Relaxed structures: Hf3Nb2O10

Biaxial strain was applied to Hf3Nb2O10 in the (001) plane. Positive strain is tensile. The atoms and the rest of the lattice relaxed, so that the only stress is the imposed one.

Hf3Nb2O10 (I4/mmm), -2.4% biaxial strain in the (001) plane, relaxed in r2SCAN (VASP):
{"group": "I4/mmm", "cell": {"a": 3.467, "c": 25.261}, "sites": [["Hf", "2a", 0, 0, 0], ["Hf", "4e", 0, 0, 0.1997], ["Nb", "4e", 0, 0, 0.4003], ["O", "4d", 0, 0.5, 0.25], ["O", "8g", 0, 0.5, 0.0502], ["O", "8g", 0, 0.5, 0.1494]]}

Hf3Nb2O10 (I4/mmm), -2.4% biaxial strain in the (001) plane, relaxed in PBEsol (VASP):
{"group": "I4/mmm", "cell": {"a": 3.454, "c": 25.177}, "sites": [["Hf", "2a", 0, 0, 0], ["Hf", "4e", 0, 0, 0.1996], ["Nb", "4e", 0, 0, 0.4003], ["O", "4d", 0, 0.5, 0.25], ["O", "8g", 0, 0.5, 0.0503], ["O", "8g", 0, 0.5, 0.1492]]}

Hf3Nb2O10 (I4/mmm), -1.2% biaxial strain in the (001) plane, relaxed in r2SCAN (VASP):
{"group": "I4/mmm", "cell": {"a": 3.51, "c": 25.074}, "sites": [["Hf", "2a", 0, 0, 0], ["Hf", "4e", 0, 0, 0.1996], ["Nb", "4e", 0, 0, 0.4003], ["O", "4d", 0, 0.5, 0.25], ["O", "8g", 0, 0.5, 0.0503], ["O", "8g", 0, 0.5, 0.1492]]}

Hf3Nb2O10 (I4/mmm), -1.2% biaxial strain in the (001) plane, relaxed in PBEsol (VASP):
{"group": "I4/mmm", "cell": {"a": 3.497, "c": 24.978}, "sites": [["Hf", "2a", 0, 0, 0], ["Hf", "4e", 0, 0, 0.1995], ["Nb", "4e", 0, 0, 0.4004], ["O", "4d", 0, 0.5, 0.25], ["O", "8g", 0, 0.5, 0.0504], ["O", "8g", 0, 0.5, 0.149]]}

Hf3Nb2O10 (I4/mmm), +1.2% biaxial strain in the (001) plane, relaxed in r2SCAN (VASP):
{"group": "I4/mmm", "cell": {"a": 3.595, "c": 24.79}, "sites": [["Hf", "2a", 0, 0, 0], ["Hf", "4e", 0, 0, 0.1995], ["Nb", "4e", 0, 0, 0.4004], ["O", "4d", 0, 0.5, 0.25], ["O", "8g", 0, 0.5, 0.0504], ["O", "8g", 0, 0.5, 0.149]]}

Hf3Nb2O10 (I4/mmm), +1.2% biaxial strain in the (001) plane, relaxed in PBEsol (VASP):
{"group": "I4/mmm", "cell": {"a": 3.582, "c": 24.666}, "sites": [["Hf", "2a", 0, 0, 0], ["Hf", "4e", 0, 0, 0.1993], ["Nb", "4e", 0, 0, 0.4005], ["O", "4d", 0, 0.5, 0.25], ["O", "8g", 0, 0.5, 0.0505], ["O", "8g", 0, 0.5, 0.1487]]}

Hf3Nb2O10 (I4/mmm), +2.4% biaxial strain in the (001) plane, relaxed in r2SCAN (VASP):
{"group": "I4/mmm", "cell": {"a": 3.638, "c": 24.654}, "sites": [["Hf", "2a", 0, 0, 0], ["Hf", "4e", 0, 0, 0.1994], ["Nb", "4e", 0, 0, 0.4005], ["O", "4d", 0, 0.5, 0.25], ["O", "8g", 0, 0.5, 0.0505], ["O", "8g", 0, 0.5, 0.1488]]}

Hf3Nb2O10 (I4/mmm), +2.4% biaxial strain in the (001) plane, relaxed in PBEsol (VASP):
{"group": "I4/mmm", "cell": {"a": 3.624, "c": 24.522}, "sites": [["Hf", "2a", 0, 0, 0], ["Hf", "4e", 0, 0, 0.1993], ["Nb", "4e", 0, 0, 0.4006], ["O", "4d", 0, 0.5, 0.25], ["O", "8g", 0, 0.5, 0.0507], ["O", "8g", 0, 0.5, 0.1485]]}

Hf3Nb2O10 (I4/mmm), +2.4% biaxial strain in the (001) plane, other dimensions held, relaxed in r2SCAN (VASP):
{"group": "I4/mmm", "cell": {"a": 3.638, "c": 24.928}, "sites": [["Hf", "2a", 0, 0, 0], ["Hf", "4e", 0, 0, 0.1994], ["Nb", "4e", 0, 0, 0.4005], ["O", "4d", 0, 0.5, 0.25], ["O", "8g", 0, 0.5, 0.0504], ["O", "8g", 0, 0.5, 0.1489]]}

Hf3Nb2O10 (I4/mmm), +2.4% biaxial strain in the (001) plane, other dimensions held, relaxed in PBEsol (VASP):
{"group": "I4/mmm", "cell": {"a": 3.624, "c": 24.819}, "sites": [["Hf", "2a", 0, 0, 0], ["Hf", "4e", 0, 0, 0.1993], ["Nb", "4e", 0, 0, 0.4006], ["O", "4d", 0, 0.5, 0.25], ["O", "8g", 0, 0.5, 0.0506], ["O", "8g", 0, 0.5, 0.1487]]}
